Monoclinic MoSn2Te6 from first principles

MoSn2Te6 was built from MoSn2S6 (C2/m; itself made from SnS2 by substitution) by replacing S by Te.

VASP relaxed the cell in rev-vdW-DF2, with PBE PAW potentials (Mo_sv, Sn_d, Te), a 450 eV cutoff, Gaussian smearing of 0.1 eV.

Computing times, on virtual CPUs of a shared Intel Xeon server
Method | k-points | One run
rev-vdW-DF2 (VASP) | 8×5×8 | 2 min on 6 CPUs
r2SCAN+rVV10 (VASP) | 8×5×8 | 3.1 min on 6 CPUs
HSE06 (VASP) | 5×3×5 | 16 min on 16 CPUs
One run is the wall time to compute the 9-atom cell from scratch, at fixed geometry with those k-points, plus any analysis of its bands, orbitals and charges, which differs between methods.

A machine-learned potential finds that this structure, once disturbed, distorts and gains at least 15 meV per atom. The density of states is a broadened average over interpolated bands, and can be 20% or more from the value at the Fermi level itself.

The crystal is monoclinic, C2/m (No. 12), with a = 22.890 Å, b = 3.805 Å, c = 6.126 Å, β = 95.2°. Its sites are Te 4i (0.2798, 0, 0.302), 4i (0.0472, 0, 0.739), 4i (0.5985, 0, 0.276); Mo 2b (0, 1/2, 0); Sn 4i (0.1690, 0, 0.006).

Property | rev-vdW-DF2
Formation energy (eV/atom) | −0.089
Volume per atom (Å³) | 29.52
Density of states at E_F (states/eV per atom) | 0.63

It has no band gap in rev-vdW-DF2, and the states at the Fermi level are mainly Te p and Mo d.